Relaxed structures: Pt8AgAu

In Pt8AgAu, every Pt atom was replaced by Ni, Cu or Pd. Each began in the structure of Pt8AgAu, and the atoms and the lattice relaxed within its symmetry.

Ni8AgAu (P2/m), spin-polarized, relaxed in PBEsol:
{"group": "P2/m", "cell": {"a": 4.477, "b": 2.587, "c": 10.37, "beta": 98.33}, "sites": [["Ag", "1e", 0.5, 0.5, 0], ["Au", "1a", 0, 0, 0], ["Ni", "2m", 0.1978, 0, 0.5946], ["Ni", "2m", 0.4052, 0, 0.2205], ["Ni", "2n", 0.0929, 0.5, 0.7809], ["Ni", "2n", 0.3016, 0.5, 0.4066]]}

Cu8AgAu (P2/m), relaxed in PBEsol:
{"group": "P2/m", "cell": {"a": 4.596, "b": 2.647, "c": 10.541, "beta": 98.68}, "sites": [["Ag", "1e", 0.5, 0.5, 0], ["Au", "1a", 0, 0, 0], ["Cu", "2m", 0.1986, 0, 0.5956], ["Cu", "2m", 0.4037, 0, 0.2166], ["Cu", "2n", 0.0953, 0.5, 0.7845], ["Cu", "2n", 0.301, 0.5, 0.4056]]}

Pd8AgAu (P2/m), relaxed in PBEsol:
{"group": "P2/m", "cell": {"a": 4.786, "b": 2.761, "c": 11.445, "beta": 98.0}, "sites": [["Ag", "1e", 0.5, 0.5, 0], ["Au", "1a", 0, 0, 0], ["Pd", "2m", 0.1995, 0, 0.599], ["Pd", "2m", 0.4012, 0, 0.2051], ["Pd", "2n", 0.0988, 0.5, 0.7957], ["Pd", "2n", 0.3002, 0.5, 0.4021]]}

Cu8AgAu (P2/m), held on the lattice of Pt8AgAu, relaxed in r2SCAN:
{"group": "P2/m", "cell": {"a": 4.821, "b": 2.775, "c": 11.795, "beta": 97.94}, "sites": [["Ag", "1e", 0.5, 0.5, 0], ["Au", "1a", 0, 0, 0], ["Cu", "2m", 0.1917, 0, 0.5916], ["Cu", "2m", 0.4131, 0, 0.2357], ["Cu", "2n", 0.0824, 0.5, 0.7701], ["Cu", "2n", 0.3033, 0.5, 0.4113]]}

Cu8AgAu (P2/m), held on the lattice of Pt8AgAu, relaxed in PBEsol:
{"group": "P2/m", "cell": {"a": 4.799, "b": 2.764, "c": 11.669, "beta": 97.96}, "sites": [["Ag", "1e", 0.5, 0.5, 0], ["Au", "1a", 0, 0, 0], ["Cu", "2m", 0.1944, 0, 0.5938], ["Cu", "2m", 0.4089, 0, 0.2279], ["Cu", "2n", 0.0863, 0.5, 0.7772], ["Cu", "2n", 0.3027, 0.5, 0.4089]]}
